Relaxed structures: SnPb4S2Te3

In SnPb4S2Te3, every Sn atom was replaced by Cr, Mn, Fe or Cu. Each began in the structure of SnPb4S2Te3, and the atoms and the lattice relaxed within its symmetry.

SnPb4S2Te3 (I4mm), unstable to distortion according to a learned potential, relaxed in PBEsol (VASP):
{"group": "I4mm", "cell": {"a": 4.409, "c": 30.897}, "sites": [["Pb", "2a", 0, 0, 0.0003], ["Pb", "2a", 0, 0, 0.2052], ["Pb", "2a", 0, 0, 0.3955], ["Pb", "2a", 0, 0, 0.7946], ["S", "2a", 0, 0, 0.298], ["S", "2a", 0, 0, 0.6988], ["Sn", "2a", 0, 0, 0.6081], ["Te", "2a", 0, 0, 0.1026], ["Te", "2a", 0, 0, 0.501], ["Te", "2a", 0, 0, 0.896]]}
